Crystal record: HfRu2Si2 (I4/mmm)

HfRu2Si2 was built from HfNi2Si2 (I4/mmm) by replacing Ni by Ru.

How was it computed?
r2SCAN: meta-GGA DFT (our DFT code), gave the structure
PBEsol: plane-wave DFT (our DFT code), relaxed for itself

Computing times, on virtual CPUs of a shared AMD EPYC server
Method | k-points | One run
r2SCAN (our DFT code) | 11×11×11 | 41 s on 1 CPU
PBEsol (our DFT code) | 11×11×11 | 36 s on 1 CPU
revTPSS (VASP) | 11×11×11 | not given
MS0 (VASP) | 11×11×11 | not given
HSE06 (our DFT code) | 9×9×9 | 38 s on 6 CPUs
HSE12s+SOC (our DFT code) | 9×9×9 | 2.3 min on 16 CPUs
PBEsol+DMFT (w2dynamics) | 14×14×14 | not given
One run is the wall time to compute the 5-atom cell from scratch, at fixed geometry with those k-points, plus any analysis of its bands, orbitals and charges, which differs between methods. DMFT's k-points and times are for primitive cells, which can have fewer atoms, and one run covers its bands and all the iterations of its loop.

The plasma energy is the unscreened one, from the bands' slopes on the Fermi surface, which was sampled on a fine grid of its own, and not on the k-mesh. It is not the plasmon's energy, which is shifted by transitions between bands. Among metals that have been measured, Drude fits to optical data mostly come within 10% of such values for simple and noble metals. They are up to about 40% lower for transition metals and their compounds, and lower still for strongly correlated ones. The mean over directions is a root mean square. Spin-orbit coupling can matter with Hf: in tests on metals with 5d elements, it lowered the plasma energy by 5% typically and 17% at most. The resistivity is only the part that phonons cause in a perfect, ordered crystal, by the Boltzmann equation with harmonic phonons and no thermal expansion. In tests, half of 74 compounds measured 1.1 to 2 times r2SCAN's value, or 1.2 to 2.1 times PBEsol's, in part from their defects. A quarter measured more, carbides often several times as much, and a few about a third less than was computed. Spin-orbit coupling is left out, and can matter with Hf: in tests with Ta, W, Re, Ir and Pt, leaving it out put the resistivity 4 to 36% low. The mean over directions is the inverse of the mean conductivity, and is near a polycrystal's value.

What does the calculation predict?
Property | r2SCAN | PBEsol
Formation energy (eV/atom) | −0.781 | −0.760
Volume per atom (Å³) | 15.33 | 15.17
Resistivity from phonons at 300 K (mean over directions), in μΩ cm | 20.5 | 20.9
Drude plasma energy (mean over directions), in eV | 5.24 | 5.09

It has no band gap in r2SCAN, and the states at the Fermi level are mainly Ru d and Hf d. It has none in HSE06 or HSE12s+SOC either. Dynamical mean-field theory (PBEsol+DMFT in w2dynamics; U = 4.7 eV and J = 0.62 eV on Ru d) describes the paramagnet at 600 K. Such results depend on U and J. The paramagnet is a Fermi liquid. It has a mass enhancement of 1.1 and no large unscreened d moment.

What is known of its stability?
At 0 K, r2SCAN finds no imaginary vibration in a supercell of 320 atoms.

Where are the atoms?
data_HfRu2Si2
_symmetry_space_group_name_H-M 'I4/mmm'
_symmetry_Int_Tables_number 139
_cell_length_a 4.069
_cell_length_b 4.069
_cell_length_c 9.261
_cell_angle_alpha 90
_cell_angle_beta 90
_cell_angle_gamma 90
loop_
_atom_site_label
_atom_site_fract_x
_atom_site_fract_y
_atom_site_fract_z
Si1 0 0 0.374
Ru1 0 0.5 0.25
Hf1 0 0 0